Relaxed structures: HfNbCrN3

In HfNbCrN3, a fraction x of the Nb atoms was replaced by Ta. Every composition used one cell of 12 atoms with 2 of these sites, and the atoms and the lattice relaxed.

HfNbCrN3 (C2/m), spin-polarized, not the ground state, relaxed in PBEsol:
{"group": "C2/m", "cell": {"a": 5.362, "b": 9.135, "c": 5.331, "beta": 109.48}, "sites": [["Cr", "2a", 0, 0, 0], ["Cr", "2d", 0, 0.5, 0.5], ["Hf", "4h", 0, 0.1669, 0.5], ["N", "4i", 0.2423, 0, 0.7452], ["N", "8j", 0.2475, 0.1583, 0.2461], ["Nb", "4g", 0, 0.3452, 0]]}

HfNbCrN3 (C2/m), spin-polarized, not the ground state, relaxed in HSE06 (doubtful):
{"group": "C2/m", "cell": {"a": 5.434, "b": 9.237, "c": 5.407, "beta": 110.44}, "sites": [["Cr", "2a", 0, 0, 0], ["Cr", "2d", 0, 0.5, 0.5], ["Hf", "4h", 0, 0.1666, 0.5], ["N", "4i", 0.2263, 0, 0.7617], ["N", "8j", 0.2467, 0.1582, 0.2498], ["Nb", "4g", 0, 0.3422, 0]]}

HfNbCrN3 (C2/m), spin-polarized, not the ground state, relaxed in HISS:
{"group": "C2/m", "cell": {"a": 5.527, "b": 9.207, "c": 5.373, "beta": 110.12}, "sites": [["Cr", "2a", 0, 0, 0], ["Cr", "2d", 0, 0.5, 0.5], ["Hf", "4h", 0, 0.1671, 0.5], ["N", "4i", 0.2151, 0, 0.7528], ["N", "8j", 0.2437, 0.1631, 0.2489], ["Nb", "4g", 0, 0.3534, 0]]}

Hf2TaNbCr2N6 (C2), spin-polarized, relaxed in r2SCAN (doubtful):
{"group": "C2", "cell": {"a": 5.428, "b": 9.262, "c": 5.388, "beta": 110.0}, "sites": [["Cr", "2a", 0, 0.6617, 0], ["Cr", "2b", 0, 0.1636, 0.5], ["Hf", "2b", 0, 0.4925, 0.5], ["Hf", "2b", 0, 0.8243, 0.5], ["N", "4c", 0.2347, 0.657, 0.7537], ["N", "4c", 0.2418, 0.8222, 0.2459], ["N", "4c", 0.2454, 0.0035, 0.7516], ["Nb", "2a", 0, 0.3167, 0], ["Ta", "2a", 0, 0.0055, 0]]}

Hf2TaNbCr2N6 (C2), spin-polarized, relaxed in HSE06 (doubtful):
{"group": "C2", "cell": {"a": 5.434, "b": 9.26, "c": 5.394, "beta": 110.43}, "sites": [["Cr", "2a", 0, 0.6615, 0], ["Cr", "2b", 0, 0.1641, 0.5], ["Hf", "2b", 0, 0.4921, 0.5], ["Hf", "2b", 0, 0.8248, 0.5], ["N", "4c", 0.2274, 0.6567, 0.762], ["N", "4c", 0.2389, 0.8213, 0.2464], ["N", "4c", 0.2455, 0.0042, 0.7521], ["Nb", "2a", 0, 0.3191, 0], ["Ta", "2a", 0, 0.0038, 0]]}

Hf2TaNbCr2N6 (C2), spin-polarized, relaxed in HISS (doubtful):
{"group": "C2", "cell": {"a": 5.442, "b": 9.241, "c": 5.386, "beta": 110.36}, "sites": [["Cr", "2a", 0, 0.662, 0], ["Cr", "2b", 0, 0.1646, 0.5], ["Hf", "2b", 0, 0.4909, 0.5], ["Hf", "2b", 0, 0.8251, 0.5], ["N", "4c", 0.2243, 0.6559, 0.7611], ["N", "4c", 0.236, 0.8224, 0.2463], ["N", "4c", 0.2446, 0.0037, 0.7524], ["Nb", "2a", 0, 0.3181, 0], ["Ta", "2a", 0, 0.0051, 0]]}

HfTaCrN3 (C2/m), spin-polarized, relaxed in r2SCAN (doubtful):
{"group": "C2/m", "cell": {"a": 5.41, "b": 9.263, "c": 5.378, "beta": 109.82}, "sites": [["Cr", "2a", 0, 0, 0], ["Cr", "2d", 0, 0.5, 0.5], ["Hf", "4h", 0, 0.1652, 0.5], ["N", "4i", 0.2375, 0, 0.753], ["N", "8j", 0.2479, 0.1608, 0.2435], ["Ta", "4g", 0, 0.3456, 0]]}

HfTaCrN3 (C2/m), spin-polarized, relaxed in HSE06 (doubtful):
{"group": "C2/m", "cell": {"a": 5.412, "b": 9.267, "c": 5.391, "beta": 110.43}, "sites": [["Cr", "2a", 0, 0, 0], ["Cr", "2d", 0, 0.5, 0.5], ["Hf", "4h", 0, 0.1659, 0.5], ["N", "4i", 0.2305, 0, 0.7635], ["N", "8j", 0.2467, 0.1583, 0.2446], ["Ta", "4g", 0, 0.3411, 0]]}

HfTaCrN3 (C2/m), spin-polarized, relaxed in HISS (doubtful):
{"group": "C2/m", "cell": {"a": 5.406, "b": 9.242, "c": 5.386, "beta": 110.32}, "sites": [["Cr", "2a", 0, 0, 0], ["Cr", "2d", 0, 0.5, 0.5], ["Hf", "4h", 0, 0.1665, 0.5], ["N", "4i", 0.2282, 0, 0.763], ["N", "8j", 0.2459, 0.159, 0.2442], ["Ta", "4g", 0, 0.3418, 0]]}
